Relaxed structures: Fe3Co

Films of Fe3Co with (100) faces were cut to different thicknesses. Each has the bulk's composition, and bare surfaces. The in-plane lattice was held at the bulk's, and all atoms relaxed.

Fe3Co (P4/nmm), spin-polarized, relaxed in PBEsol:
{"group": "P4/nmm", "origin": 2, "cell": {"a": 2.801, "c": 11.249}, "sites": [["Co", "2c", 0.25, 0.25, 0.6879], ["Fe", "2c", 0.25, 0.25, 0.1877], ["Fe", "2c", 0.25, 0.25, 0.4363], ["Fe", "2c", 0.25, 0.25, 0.9381]]}

The (100) surface of Fe3Co (P4/nmm), 4.2 Å film, spin-polarized, relaxed in r2SCAN:
12
Lattice="2.8334 0 0 0 11.4932 0 0 0 15.8009" pbc="T T F"
Fe 0 5.101 6.54
Co 0 7.884 6.525
Fe 0 10.736 6.511
Fe 0 2.137 6.602
Fe 1.417 0.663 7.9
Co 1.417 3.638 7.9
Fe 1.417 6.553 7.9
Fe 1.417 9.264 7.9
Fe 0 2.137 9.198
Fe 0 5.101 9.261
Co 0 7.884 9.276
Fe 0 10.736 9.29

The (100) surface of Fe3Co (P4/nmm), 4.2 Å film, spin-polarized, relaxed in PBEsol:
12
Lattice="2.8009 0 0 0 11.2491 0 0 0 15.8009" pbc="T T F"
Fe 0 2.126 6.535
Fe 0 4.918 6.514
Fe 0 10.547 6.53
Co 0 7.718 6.598
Fe 1.4 0.71 7.9
Co 1.4 3.529 7.9
Fe 1.4 6.318 7.9
Fe 1.4 9.13 7.9
Co 0 7.718 9.203
Fe 0 2.126 9.266
Fe 0 4.918 9.287
Fe 0 10.547 9.271

The (100) surface of Fe3Co (P4/nmm), 5.6 Å film, spin-polarized, relaxed in r2SCAN:
16
Lattice="2.8334 0 0 0 11.4932 0 0 0 17.2014" pbc="T T F"
Fe 0 2.161 6.536
Fe 0 5.033 6.534
Fe 0 10.718 6.502
Co 0 7.906 6.596
Co 1.417 3.597 7.806
Fe 1.417 0.703 7.857
Fe 1.417 6.507 7.861
Fe 1.417 9.308 7.868
Fe 0 2.186 9.333
Fe 0 4.986 9.34
Fe 0 10.79 9.344
Co 0 7.896 9.396
Co 1.417 3.587 10.605
Fe 1.417 0.775 10.699
Fe 1.417 6.461 10.667
Fe 1.417 9.332 10.665

The (100) surface of Fe3Co (P4/nmm), 5.6 Å film, spin-polarized, relaxed in PBEsol:
16
Lattice="2.8009 0 0 0 11.2491 0 0 0 17.2014" pbc="T T F"
Fe 0 4.965 6.547
Fe 0 10.488 6.524
Fe 0 2.09 6.563
Co 0 7.739 6.628
Co 1.4 3.522 7.823
Fe 1.4 0.69 7.859
Fe 1.4 6.343 7.877
Fe 1.4 9.131 7.888
Fe 0 2.118 9.313
Fe 0 4.906 9.325
Fe 0 10.559 9.342
Co 0 7.727 9.378
Co 1.4 3.51 10.574
Fe 1.4 9.16 10.638
Fe 1.4 0.761 10.677
Fe 1.4 6.284 10.654

The (100) surface of Fe3Co (P4/nmm), 7.0 Å film, spin-polarized, relaxed in r2SCAN:
20
Lattice="2.8334 0 0 0 11.4932 0 0 0 18.6018" pbc="T T F"
Fe 0 2.158 6.536
Fe 0 5.071 6.509
Co 0 7.861 6.545
Fe 0 10.775 6.498
Fe 1.417 0.718 7.855
Co 1.417 3.606 7.855
Fe 1.417 6.503 7.867
Fe 1.417 9.287 7.85
Fe 0 2.177 9.301
Fe 0 5 9.301
Co 0 7.896 9.301
Fe 0 10.772 9.301
Fe 1.417 0.718 10.747
Co 1.417 3.606 10.747
Fe 1.417 6.503 10.735
Fe 1.417 9.287 10.752
Fe 0 2.158 12.066
Fe 0 5.071 12.092
Co 0 7.861 12.057
Fe 0 10.775 12.104

The (100) surface of Fe3Co (P4/nmm), 7.0 Å film, spin-polarized, relaxed in PBEsol:
20
Lattice="2.8009 0 0 0 11.2491 0 0 0 18.6018" pbc="T T F"
Fe 0 2.114 6.544
Fe 0 4.926 6.539
Fe 0 10.534 6.518
Co 0 7.737 6.616
Fe 1.4 0.702 7.875
Co 1.4 3.515 7.888
Fe 1.4 6.333 7.884
Fe 1.4 9.134 7.892
Fe 0 2.107 9.301
Fe 0 4.905 9.301
Co 0 7.734 9.301
Fe 0 10.564 9.301
Fe 1.4 0.702 10.727
Co 1.4 3.515 10.714
Fe 1.4 6.333 10.717
Fe 1.4 9.134 10.71
Co 0 7.737 11.986
Fe 0 2.114 12.058
Fe 0 4.926 12.063
Fe 0 10.534 12.084

The (100) surface of Fe3Co (P4/nmm), 8.4 Å film, spin-polarized, relaxed in r2SCAN:
24
Lattice="2.8334 0 0 0 11.4932 0 0 0 20.0023" pbc="T T F"
Fe 0 2.157 6.513
Fe 0 5.035 6.516
Fe 0 10.754 6.469
Co 0 7.9 6.556
Fe 1.417 0.711 7.832
Co 1.417 3.599 7.83
Fe 1.417 9.297 7.847
Fe 1.417 6.517 7.854
Fe 0 2.171 9.3
Fe 0 5.004 9.305
Co 0 7.905 9.344
Fe 0 10.784 9.288
Fe 1.417 0.709 10.714
Co 1.417 3.588 10.659
Fe 1.417 6.489 10.697
Fe 1.417 9.323 10.703
Fe 0 4.976 12.148
Fe 0 2.196 12.155
Co 0 7.894 12.172
Fe 0 10.782 12.171
Co 1.417 3.593 13.446
Fe 1.417 0.739 13.534
Fe 1.417 6.458 13.487
Fe 1.417 9.336 13.489

The (100) surface of Fe3Co (P4/nmm), 8.4 Å film, spin-polarized, relaxed in PBEsol:
24
Lattice="2.8009 0 0 0 11.2491 0 0 0 20.0023" pbc="T T F"
Fe 0 4.954 6.539
Fe 0 10.523 6.503
Fe 0 2.129 6.55
Co 0 7.736 6.615
Fe 1.4 0.689 7.863
Co 1.4 3.526 7.872
Fe 1.4 6.344 7.881
Fe 1.4 9.132 7.885
Fe 0 2.109 9.305
Fe 0 4.913 9.315
Co 0 7.74 9.339
Fe 0 10.555 9.305
Fe 1.4 0.695 10.697
Co 1.4 3.509 10.663
Fe 1.4 6.337 10.687
Fe 1.4 9.14 10.697
Fe 0 2.117 12.117
Fe 0 4.905 12.122
Co 0 7.723 12.13
Fe 0 10.56 12.139
Co 1.4 3.513 13.387
Fe 1.4 0.726 13.499
Fe 1.4 6.295 13.463
Fe 1.4 9.12 13.452
